Computed properties of IrCu4Al5 (P4/mmm)

This crystal was built from IrCo4Al5 (P4/mmm) by replacing Co by Cu.

Method
The geometry is from r2SCAN (500 eV cutoff) under symmetry constraints. Values from the hybrid HSE06 and PBEsol follow a separate relaxation.

Computing times, on virtual CPUs of a shared AMD EPYC server
Method | k-points | One run
r2SCAN | 10×10×2 | 49 s on 1 CPU
PBEsol | 10×10×2 | 35 s on 1 CPU
r2SCAN+rVV10 | 10×10×2 | 33 s on 1 CPU
HSEsol | 10×10×2 | 53 s on 4 CPUs
HSE06 | 10×10×2 | 58 s on 4 CPUs
One run is the wall time to compute the 10-atom cell from scratch, at fixed geometry with those k-points, plus any analysis of its bands, orbitals and charges, which differs between methods.

A machine-learned potential finds that this structure, once disturbed, distorts and gains at least 8 meV per atom. r2SCAN: This metal's shear constants change too much with the k-mesh or smearing to give. HSE06 tends to make a metal's bands too wide and its moments too large, so a GGA is often nearer to measurement. The density of states is a broadened average over interpolated bands, and can be 20% or more from the value at the Fermi level itself.

Structure
The crystal is tetragonal (P4/mmm). Its primitive cell in fractional coordinates:
a, b, c = 2.921, 2.921, 15.327 Å; α, β, γ = 90°, 90°, 90°
Al 0.5 0.5 0.5
Al 0.5 0.5 0.101
Al 0.5 0.5 0.899
Al 0.5 0.5 0.2986
Al 0.5 0.5 0.7014
Cu 0 0 0.2022
Cu 0 0 0.7978
Cu 0 0 0.399
Cu 0 0 0.601
Ir 0 0 0

Properties
Property | Method and value
Formation energy (eV/atom) | r2SCAN gives −0.356, HSE06 gives −0.364, PBEsol gives −0.326
Volume per atom (Å³) | r2SCAN gives 13.08, HSE06 gives 13.30, PBEsol gives 13.03
Bulk modulus (GPa) | r2SCAN gives 145, PBEsol gives 140
Density of states at E_F (states/eV per atom) | r2SCAN gives 0.27, HSE06 gives 0.24, PBEsol gives 0.30
Highest phonon at Γ (cm⁻¹) | HSE06 gives 391, PBEsol gives 384

It has no band gap in r2SCAN. It has none in HSEsol or HSE06 either.

Stability
At 0 K, PBEsol finds no imaginary vibration at the zone centre, though the machine-learned potential PET-OMat-S finds it unstable, with imaginary vibration in a supercell of 40 atoms (down to 70i cm⁻¹).